Orthorhombic HfZrAu2 from first principles

The starting structure is a calculated one from the Alexandria database (agm003630904).

Method
Structure relaxed by PBEsol in our DFT code. Relaxed separately: the hybrid HSE06 (our DFT code).

Computing times, on virtual CPUs of a shared AMD EPYC server
Method | k-points | One run
PBEsol (our DFT code) | 13×10×6 | 36 s on 1 CPU
r2SCAN (our DFT code) | 13×10×6 | 53 s on 1 CPU
SCAN+rVV10 (VASP) | 13×10×6 | not given
HSE06 (our DFT code) | 11×8×5 | 40 s on 4 CPUs
HISS (our DFT code) | 11×8×5 | 41 s on 4 CPUs
One run is the wall time to compute the 4-atom cell from scratch, at fixed geometry with those k-points, plus any analysis of its bands, orbitals and charges, which differs between methods.

PBEsol: This metal's shear constants change too much with the k-mesh or smearing to give. The plasma energy is the unscreened one, from the bands' slopes on the Fermi surface, which was sampled on a fine grid of its own, and not on the k-mesh. It is not the plasmon's energy, which is shifted by transitions between bands. Among metals that have been measured, Drude fits to optical data mostly come within 10% of such values for simple and noble metals. They are up to about 40% lower for transition metals and their compounds, and lower still for strongly correlated ones. The mean over directions is a root mean square. Spin-orbit coupling can matter with Au and Hf: in tests on metals with 5d elements, it lowered the plasma energy by 5% typically and 17% at most. The resistivity is only the part that phonons cause in a perfect, ordered crystal, by the Boltzmann equation with harmonic phonons and no thermal expansion. In tests, half of 74 compounds measured 1.1 to 2 times r2SCAN's value, or 1.2 to 2.1 times PBEsol's, in part from their defects. A quarter measured more, carbides often several times as much, and a few about a third less than was computed. Spin-orbit coupling is left out, and can matter with Au or Hf: in tests with Ta, W, Re, Ir and Pt, leaving it out put the resistivity 4 to 36% low. The mean over directions is the inverse of the mean conductivity, and is near a polycrystal's value. HSE06 tends to make a metal's bands too wide and its moments too large, so a GGA is often nearer to measurement.

Structure
The crystal is orthorhombic (Pmmm). Its primitive cell in POSCAR format:
HfZrAu2
1.0
3.0268 0 0
0 3.9995 0
0 0 6.2087
Zr Hf Au
1 1 2
Direct
0 0 0.5
0 0 0
0.5 0.5 0.2455
0.5 0.5 0.7545

Properties
Property | Method and value
Formation energy (eV/atom) | PBEsol gives −0.505, HSE06 gives −0.425
Volume per atom (Å³) | PBEsol gives 18.79, HSE06 gives 19.43
Resistivity from phonons at 300 K (mean over directions), in μΩ cm | PBEsol gives 22.7
Drude plasma energy (mean over directions), in eV | PBEsol gives 6.79

It has no band gap in PBEsol, and the states at the Fermi level are mainly Zr d and Hf d. It has none in HSE06 or HISS either. SCAN+rVV10 in the program VASP disagrees on the formation energy, giving −0.695 eV/atom.

Stability
At 0 K, PBEsol finds no imaginary vibration in a supercell of 96 atoms, though r2SCAN in our DFT code finds an imaginary vibration in a supercell of 96 atoms, which may only come from too few k-points.